Relaxed structures: WTe2

In WTe2, one Te atom in 16 (site 3 of 4) was replaced by Cl, As or I. All runs used one cell of 24 atoms, in which the atoms and the lattice relaxed.

Cl substituting for Te (site 3 of 4) in WTe2 (Pmn21), 1 in 16, relaxed in PBE+D3(BJ):
24
Lattice="6.9271 0 0 3.4636 -6.2359 0.1576 -3.4636 0.3367 -13.7795" pbc="T T T"
W 0 -5.62 -13.412
W 3.464 -5.631 -13.435
Te 0 -1.81 -12.167
Te 3.464 -1.814 -12.166
Te 1.741 -4.953 -11.443
Te 5.186 -4.953 -11.443
Te 1.753 -1.744 -8.805
Te 5.174 -1.744 -8.805
Te 6.927 -4.81 -8.139
Te 3.464 -4.892 -8.033
W 3.464 -2.359 -6.778
W 0 -2.297 -6.828
W 1.878 -0.098 -6.637
W 5.049 -0.098 -6.637
Te 1.697 -3.832 -5.161
Te 5.23 -3.832 -5.161
Cl 0 -0.624 -5.072
Te 3.464 -0.784 -4.552
Te 3.464 -4.419 -1.891
Te 6.927 -4.396 -1.886
Te 1.718 -1.323 -1.344
Te 5.209 -1.323 -1.344
W 5.195 -3.746 0.087
W 8.659 -3.746 0.087

As substituting for Te (site 3 of 4) in WTe2 (Pmn21), 1 in 16, relaxed in PBE+D3(BJ):
24
Lattice="6.9555 0 0 3.4778 -6.2788 -0.0026 -3.4778 -0.0003 -13.308" pbc="T T T"
W 0 -6.019 -13.134
W 3.478 -6.02 -13.14
Te 0 -2.222 -11.822
Te 3.478 -2.227 -11.816
Te 1.739 -5.383 -11.147
Te 5.217 -5.383 -11.147
Te 1.735 -1.876 -8.598
Te 5.221 -1.876 -8.598
Te 3.478 -4.967 -7.943
Te 6.956 -4.983 -7.907
W 0 -2.486 -6.604
W 3.478 -2.481 -6.616
W 1.692 -0.268 -6.378
W 5.263 -0.268 -6.378
Te 1.747 -4.056 -5.091
Te 5.209 -4.056 -5.091
As 0 -0.889 -4.574
Te 3.478 -0.888 -4.428
Te 3.478 -4.42 -2.03
Te 6.956 -4.398 -2.024
Te 1.727 -1.303 -1.377
Te 5.228 -1.303 -1.377
W 5.215 -3.788 -0.046
W 8.696 -3.788 -0.046

I substituting for Te (site 3 of 4) in WTe2 (Pmn21), 1 in 16, relaxed in PBE+D3(BJ):
24
Lattice="6.9975 0 0 3.4988 -6.2515 0.1564 -3.4988 0.3335 -13.7452" pbc="T T T"
W 1.757 -3.216 -13.655
W 5.24 -3.216 -13.655
W 0 -5.42 -13.372
W 3.499 -5.437 -13.394
Te 0 -1.619 -12.137
Te 3.499 -1.615 -12.135
Te 1.76 -4.77 -11.414
Te 5.237 -4.77 -11.414
Te 1.778 -1.953 -8.813
Te 5.22 -1.953 -8.813
Te 6.998 -5.029 -8.17
Te 3.499 -5.131 -8.025
W 0 -2.509 -6.854
W 3.499 -2.585 -6.793
W 1.922 -0.308 -6.654
W 5.075 -0.308 -6.654
Te 1.699 -4.055 -5.213
Te 5.299 -4.055 -5.213
I 0 -0.826 -4.742
Te 3.499 -0.999 -4.566
Te 3.499 -4.202 -1.877
Te 6.998 -4.214 -1.884
Te 1.737 -1.11 -1.309
Te 5.261 -1.11 -1.309
